Magnetic moments of Fe6AgP4 (P-6m2)

The starting structure is that of LiCo6P4 (P-6m2), with Co replaced by Fe, and Li replaced by Ag.

Method
VASP relaxed the atoms and the lattice in PBE, with PBE PAW potentials (P, Fe_pv, Ag), a 520 eV cutoff, Gaussian smearing of 0.1 eV and 8×4×2 k-points along the computed cell's own vectors. The spins are collinear and spin–orbit coupling is left out, so no moment has an orbital part. An atom's moment is the part within a sphere round it, so the atoms' moments needn't add up to the cell's. In a test, such moments on V to Ni lay typically 0.2 to 0.4 μB from measured ordered moments. In a test, a search of spin orders like the one below ended with antiparallel spins for three in four known antiferromagnets, and with parallel ones for seven in eight ferromagnets.

Computing times, on virtual CPUs of a shared server
Method | k-points | Work | Runs | Total CPU time
PBE (VASP) | 8×4×2 | 1 cell of 22 atoms, relaxed | 9 | 42 h
A total includes any relaxation, mostly from another method's geometry, and further runs for band edges, spin states, other properties or references, whose cells and meshes can differ.

The PBE formation energy is against the pure elements, each relaxed by the same method, and has no fitted corrections. In a test on known compounds, such values lay typically 0.05 eV per atom from measured enthalpies, and over 0.18 in one case of ten. It doesn't show whether the crystal is stable against other compounds.

Structure
The crystal is hexagonal (P-6m2). Its 22-atom cell in extended XYZ format, in Å:
22
Lattice="0 0 3.3358 6.6525 0 0 0 11.5225 0" pbc="T T T"
P 4.774 1.085 1.668
P 1.878 1.085 1.668
P 0 3.841 0
P 3.326 3.592 1.668
P 1.448 6.846 1.668
P 5.205 6.846 1.668
P 3.326 9.602 0
P 0 9.353 1.668
Fe 5.294 4.625 1.668
Fe 0 2.273 1.668
Fe 3.326 0.437 0
Fe 4.611 2.662 0
Fe 2.041 2.662 0
Fe 1.358 4.625 1.668
Fe 1.968 10.386 1.668
Fe 3.326 8.034 1.668
Fe 0 6.198 0
Fe 1.285 8.424 0
Fe 5.367 8.424 0
Fe 4.684 10.386 1.668
Ag 0 0 0
Ag 3.326 5.761 0

Spin moments in μB, in the same order of atoms:
PBE: 0.03 0.03 −0.02 0.00 −0.03 −0.03 0.02 0.00 0.78 0.70 −0.89 −1.03 −1.03 0.78 −0.78 −0.70 0.88 1.03 1.03 −0.78 0.00 0.00

Results
Property | Method and value
Net spin moment of the 22-atom cell | PBE gives 0.00 μB
Formation energy | PBE gives −0.386 eV/atom
Volume | PBE gives 11.62 Å³ per atom

In PBE the state given has antiparallel spins that cancel, and no gap or one of under 0.1 eV. Its spins started with sizes of 3 μB on some of the Fe. The cell was doubled to hold this order. The crystal was first relaxed from a start with parallel spins, and two other patterns of signs were then tried at that geometry. The lower lay 8 meV per atom of Fe below the first state, so it was relaxed in its turn and is the one given. The first had antiparallel spins that don't cancel, with a net moment of 1.71 μB for this cell. So small a difference leaves the true order open. The relaxation kept the symmetry of the atoms and their starting spins. Any distortions of under 0.02 Å were then averaged out.